Computed properties of SnW3O8 (R-3)

SnW3O8 was modelled from SnO2 (Pa-3) by replacing 75% of the Sn by Zr in an ordered pattern, then replacing Zr by W.

PBEsol: plane-wave DFT (VASP), gave the structure
PET-OMat-S: machine-learned potential, relaxed for itself

Computing times, on virtual CPUs of a shared server
Method | k-points | One run
PBEsol (VASP) | 6×6×6 | 2.7 min on 1 CPU
TPSS (VASP) | 6×6×6 | 6.1 min on 1 CPU
PET-OMat-S | n/a | under 1 s on 1 CPU
One run is the wall time to compute the 12-atom cell from scratch, at fixed geometry with those k-points, plus any analysis of its bands, orbitals and charges, which differs between methods.

A machine-learned potential finds that this structure, once disturbed, distorts and gains at least 11 meV per atom. The density of states is a broadened average over interpolated bands, and can be 20% or more from the value at the Fermi level itself.

The crystal is trigonal, R-3 (No. 148, hexagonal axes), with a = 7.374 Å, c = 8.788 Å. Its sites are O 18f (0.3695, 0.0147, 0.188), 6c (0, 0, 0.325); W 9e (0, 1/2, 0); Sn 3a (0, 0, 0).

Formation energy (eV/atom): PBEsol gives −1.745
Volume per atom (Å³): PBEsol gives 11.49, PET-OMat-S gives 12.29
Density of states within 0.4 eV of E_F (states/eV per atom): PBEsol gives 0.46

It has no band gap in PBEsol, and the states at the Fermi level are mainly W d.

At 0 K, PET-OMat-S finds it unstable, with imaginary vibration at the zone centre (down to 528i cm⁻¹).